Relaxed structures: Hf3Mo3C2N4

Hydrostatic pressure was applied to Hf3Mo3C2N4. The atoms and the lattice relaxed at each pressure.

Hf3Mo3C2N4 (P-3m1), unstable to distortion according to a learned potential, relaxed in PBEsol:
{"group": "P-3m1", "cell": {"a": 3.039, "c": 16.745}, "sites": [["C", "2d", "1/3", "2/3", 0.5879], ["Hf", "1b", 0, 0, 0.5], ["Hf", "2c", 0, 0, 0.3297], ["Mo", "1a", 0, 0, 0], ["Mo", "2c", 0, 0, 0.1615], ["N", "2d", "1/3", "2/3", 0.2421], ["N", "2d", "1/3", "2/3", 0.9198]]}

Hf3Mo3C2N4 (P-3m1), at 5 GPa, relaxed in r2SCAN:
{"group": "P-3m1", "cell": {"a": 3.052, "c": 16.669}, "sites": [["C", "2d", "1/3", "2/3", 0.5882], ["Hf", "1b", 0, 0, 0.5], ["Hf", "2c", 0, 0, 0.3299], ["Mo", "1a", 0, 0, 0], ["Mo", "2c", 0, 0, 0.1617], ["N", "2d", "1/3", "2/3", 0.2433], ["N", "2d", "1/3", "2/3", 0.9195]]}

Hf3Mo3C2N4 (P-3m1), at 5 GPa, relaxed in PBEsol:
{"group": "P-3m1", "cell": {"a": 3.018, "c": 16.687}, "sites": [["C", "2d", "1/3", "2/3", 0.5878], ["Hf", "1b", 0, 0, 0.5], ["Hf", "2c", 0, 0, 0.3297], ["Mo", "1a", 0, 0, 0], ["Mo", "2c", 0, 0, 0.1615], ["N", "2d", "1/3", "2/3", 0.2421], ["N", "2d", "1/3", "2/3", 0.9197]]}

Hf3Mo3C2N4 (P-3m1), at 10 GPa, relaxed in r2SCAN:
{"group": "P-3m1", "cell": {"a": 3.032, "c": 16.612}, "sites": [["C", "2d", "1/3", "2/3", 0.5881], ["Hf", "1b", 0, 0, 0.5], ["Hf", "2c", 0, 0, 0.33], ["Mo", "1a", 0, 0, 0], ["Mo", "2c", 0, 0, 0.1618], ["N", "2d", "1/3", "2/3", 0.2433], ["N", "2d", "1/3", "2/3", 0.9195]]}

Hf3Mo3C2N4 (P-3m1), at 10 GPa, relaxed in PBEsol:
{"group": "P-3m1", "cell": {"a": 2.999, "c": 16.634}, "sites": [["C", "2d", "1/3", "2/3", 0.5876], ["Hf", "1b", 0, 0, 0.5], ["Hf", "2c", 0, 0, 0.3297], ["Mo", "1a", 0, 0, 0], ["Mo", "2c", 0, 0, 0.1616], ["N", "2d", "1/3", "2/3", 0.2421], ["N", "2d", "1/3", "2/3", 0.9197]]}

Hf3Mo3C2N4 (P-3m1), at 20 GPa, relaxed in r2SCAN:
{"group": "P-3m1", "cell": {"a": 2.996, "c": 16.51}, "sites": [["C", "2d", "1/3", "2/3", 0.5879], ["Hf", "1b", 0, 0, 0.5], ["Hf", "2c", 0, 0, 0.3301], ["Mo", "1a", 0, 0, 0], ["Mo", "2c", 0, 0, 0.1619], ["N", "2d", "1/3", "2/3", 0.2433], ["N", "2d", "1/3", "2/3", 0.9195]]}

Hf3Mo3C2N4 (P-3m1), at 20 GPa, relaxed in PBEsol:
{"group": "P-3m1", "cell": {"a": 2.964, "c": 16.539}, "sites": [["C", "2d", "1/3", "2/3", 0.5873], ["Hf", "1b", 0, 0, 0.5], ["Hf", "2c", 0, 0, 0.3297], ["Mo", "1a", 0, 0, 0], ["Mo", "2c", 0, 0, 0.1616], ["N", "2d", "1/3", "2/3", 0.2421], ["N", "2d", "1/3", "2/3", 0.9197]]}
